Crystal record: ZrTa6C7 (C2/m)

The starting structure is that of TaC (Fm-3m), with 1/7 of the Ta replaced by Zr in one ordered arrangement.

Structure relaxed by r2SCAN in the program VASP. Relaxed separately: PBEsol (VASP) and the machine-learned potential PET-MAD-S 1.6.

Computing times, on virtual CPUs of a shared Intel Xeon server
Method | k-points | One run
r2SCAN (VASP) | 10×10×5 | not given
r2SCAN (GPAW) | 10×10×5 | 38 min on 8 CPUs
PBEsol (VASP) | 10×10×5 | not given
SCAN (VASP) | 10×10×5 | not given
PET-MAD-S 1.6 | n/a | under 1 s on 1 CPU
One run is the wall time to compute the 14-atom cell from scratch, at fixed geometry with those k-points, plus any analysis of its bands, orbitals and charges, which differs between methods.

The formation energy's elemental references include diamond-cubic C. The density of states is a broadened average over interpolated bands, and can be 20% or more from the value at the Fermi level itself.

The crystal is monoclinic (C2/m). Its primitive cell in POSCAR format:
ZrTa6C7
1.0
-3.1789 0 0
1.5895 6.9322 0.0002
0 -2.9167 -7.2294
C Zr Ta
7 1 6
Direct
0.4263 0.8527 0.7759
0.1456 0.2911 0.9272
0.8544 0.7089 0.0728
0.5737 0.1473 0.2241
0.2849 0.5699 0.3554
0 0 0.5
0.7151 0.4301 0.6446
0 0 0
0.1447 0.2895 0.4322
0.8553 0.7105 0.5678
0.5716 0.1432 0.7117
0.2851 0.5702 0.8555
0.7149 0.4298 0.1445
0.4284 0.8568 0.2883

Method | Formation energy (eV/atom) | Volume per atom (Å³) | Bulk modulus (GPa) | Density of states within 0.4 eV of E_F (states/eV per atom)
r2SCAN | −0.786 | 11.38 | n/a | 0.28
PBEsol | −0.722 | 11.18 | n/a | 0.29
PET-MAD-S 1.6 | −0.786 | 11.36 | 252 | n/a

It has no band gap in r2SCAN, and the states at the Fermi level are mainly Ta d.

At 0 K, PET-MAD-S 1.6 finds no imaginary vibration in a supercell of 56 atoms.